Relaxed structures: TaMoCN

In TaMoCN, one Ta atom in 8 (next to 6 C) was replaced by Ti, W or Bi. All runs used one cell of 32 atoms, in which the atoms and the lattice relaxed.

TaMoCN (P3m1), relaxed in PBE:
{"group": "P3m1", "cell": {"a": 2.948, "c": 11.486}, "sites": [["C", "1a", 0, 0, 0.6349], ["C", "1c", "2/3", "1/3", 0.374], ["Mo", "1b", "1/3", "2/3", 0.7528], ["Mo", "1b", "1/3", "2/3", 0.9979], ["N", "1a", 0, 0, 0.8722], ["N", "1c", "2/3", "1/3", 0.1196], ["Ta", "1b", "1/3", "2/3", 0.2476], ["Ta", "1b", "1/3", "2/3", 0.501]]}

Ti substituting for Ta (next to 6 C) in TaMoCN (P3m1), 1 in 8, relaxed in PBE:
{"group": "P3m1", "cell": {"a": 5.893, "c": 11.433}, "sites": [["C", "1b", "1/3", "2/3", 0.6339], ["C", "1c", "2/3", "1/3", 0.3742], ["C", "3d", 0.1659, 0.3318, 0.3757], ["C", "3d", 0.3317, 0.1658, 0.6332], ["Mo", "1a", 0, 0, 0.751], ["Mo", "1a", 0, 0, 0.998], ["Mo", "3d", 0.0007, 0.5004, 0.9981], ["Mo", "3d", 0.5, 0.0001, 0.752], ["N", "1b", "1/3", "2/3", 0.8715], ["N", "1c", "2/3", "1/3", 0.1199], ["N", "3d", 0.1665, 0.333, 0.1203], ["N", "3d", 0.3333, 0.1667, 0.8715], ["Ta", "1a", 0, 0, 0.25], ["Ta", "3d", 0.0003, 0.5001, 0.2486], ["Ta", "3d", 0.0003, 0.5002, 0.5009], ["Ti", "1a", 0, 0, 0.5009]]}

W substituting for Ta (next to 6 C) in TaMoCN (P3m1), 1 in 8, relaxed in PBE:
{"group": "P3m1", "cell": {"a": 5.879, "c": 11.483}, "sites": [["C", "1b", "1/3", "2/3", 0.6347], ["C", "1c", "2/3", "1/3", 0.3746], ["C", "3d", 0.1646, 0.3292, 0.3754], ["C", "3d", 0.3303, 0.1651, 0.6339], ["Mo", "1a", 0, 0, 0.7523], ["Mo", "1a", 0, 0, 0.9978], ["Mo", "3d", 0.0006, 0.5003, 0.7521], ["Mo", "3d", 0.5022, 0.0044, 0.9978], ["N", "1b", "1/3", "2/3", 0.8725], ["N", "1c", "2/3", "1/3", 0.121], ["N", "3d", 0.1664, 0.3328, 0.1196], ["N", "3d", 0.3331, 0.1666, 0.8718], ["Ta", "1a", 0, 0, 0.2477], ["Ta", "3d", 0.0001, 0.5001, 0.2478], ["Ta", "3d", 0.5002, 0.0004, 0.5011], ["W", "1a", 0, 0, 0.501]]}

Bi substituting for Ta (next to 6 C) in TaMoCN (P3m1), 1 in 8, relaxed in PBE:
{"group": "P3m1", "cell": {"a": 5.939, "c": 11.59}, "sites": [["Bi", "1a", 0, 0, 0.4929], ["C", "1b", "1/3", "2/3", 0.6338], ["C", "1c", "2/3", "1/3", 0.3749], ["C", "3d", 0.178, 0.356, 0.3623], ["C", "3d", 0.3472, 0.1736, 0.6455], ["Mo", "1a", 0, 0, 0.7591], ["Mo", "1a", 0, 0, 0.9975], ["Mo", "3d", 0.024, 0.512, 0.9983], ["Mo", "3d", 0.501, 0.0019, 0.7556], ["N", "1b", "1/3", "2/3", 0.8711], ["N", "1c", "2/3", "1/3", 0.1124], ["N", "3d", 0.168, 0.3359, 0.1194], ["N", "3d", 0.3358, 0.1679, 0.877], ["Ta", "1a", 0, 0, 0.2394], ["Ta", "3d", 0.0022, 0.5011, 0.5016], ["Ta", "3d", 0.5025, 0.005, 0.2465]]}
